Computed properties of Ni3Pd3Sn2 (P21/m)

This crystal was built from Ni3Sn (Pmmn) by making a 2 + 2 superlattice of Ni and Pd (100) planes.

We optimised the atoms and lattice with plane-wave r2SCAN in VASP, keeping the symmetry. For comparison we relaxed it with PBEsol (VASP) and the machine-learned potential MACE-MPA-0.

Computing times, on virtual CPUs of a shared Intel Xeon server
Method | k-points | One run
r2SCAN (VASP) | 7×6×4 | not given
r2SCAN (GPAW) | 7×6×4 | 22 min on 8 CPUs
PBEsol (VASP) | 7×6×4 | not given
mBEEF (VASP) | 7×6×4 | not given
MACE-MPA-0 | n/a | under 1 s on 1 CPU
One run is the wall time to compute the 16-atom cell from scratch, at fixed geometry with those k-points, plus any analysis of its bands, orbitals and charges, which differs between methods.

The properties listed below are for a state with no moment on Ni. The density of states is a broadened average over interpolated bands, and can be 20% or more from the value at the Fermi level itself.

The crystal is monoclinic (P21/m). Its primitive cell in POSCAR format:
Ni3Pd3Sn2
1.0
0 -4.6848 0.0746
-5.5923 0 0
0 0.14 -8.8382
Pd Ni Sn
6 6 4
Direct
0.7937 0.5 0.7698
0.2063 0 0.4802
0.2963 0.2472 0.7532
0.7037 0.2528 0.4968
0.2963 0.7528 0.7532
0.7037 0.7472 0.4968
0.8071 0.5 0.2397
0.1929 0 0.0103
0.3415 0.2482 0.24
0.6585 0.2518 0.01
0.3415 0.7518 0.24
0.6585 0.7482 0.01
0.7973 0 0.77
0.8313 0 0.2369
0.1687 0.5 0.0131
0.2027 0.5 0.48

At 0 K, MACE-MPA-0 finds no imaginary vibration in a supercell of 64 atoms.

Formation energy (eV/atom): r2SCAN gives −0.261, PBEsol gives −0.331, MACE-MPA-0 gives −0.296
Volume per atom (Å³): r2SCAN gives 14.47, PBEsol gives 14.19, MACE-MPA-0 gives 14.83
Bulk modulus (GPa): MACE-MPA-0 gives 144
Density of states within 0.4 eV of E_F (states/eV per atom): r2SCAN gives 0.66, PBEsol gives 0.69

It has no band gap in r2SCAN, and the states at the Fermi level are mainly Ni d and Pd d.